Relaxed structures: BaAgAs

In BaAgAs, every Ag atom was replaced by In, Au or Hg. Each began in the structure of BaAgAs, and the atoms and the lattice relaxed within its symmetry.

BaAgAs (P63/mmc), relaxed in PBEsol (GPAW):
{"group": "P6_3/mmc", "cell": {"a": 4.571, "c": 8.926}, "sites": [["Ag", "2d", "1/3", "2/3", 0.75], ["As", "2c", "1/3", "2/3", 0.25], ["Ba", "2a", 0, 0, 0]]}

BaAuAs (P63/mmc), relaxed in PBEsol (GPAW):
{"group": "P6_3/mmc", "cell": {"a": 4.536, "c": 9.038}, "sites": [["As", "2c", "1/3", "2/3", 0.25], ["Au", "2d", "1/3", "2/3", 0.75], ["Ba", "2a", 0, 0, 0]]}

BaAuAs (P63/mmc), held on the lattice of BaAgAs, relaxed in PBEsol (GPAW):
{"group": "P6_3/mmc", "cell": {"a": 4.573, "c": 8.922}, "sites": [["As", "2c", "1/3", "2/3", 0.25], ["Au", "2d", "1/3", "2/3", 0.75], ["Ba", "2a", 0, 0, 0]]}
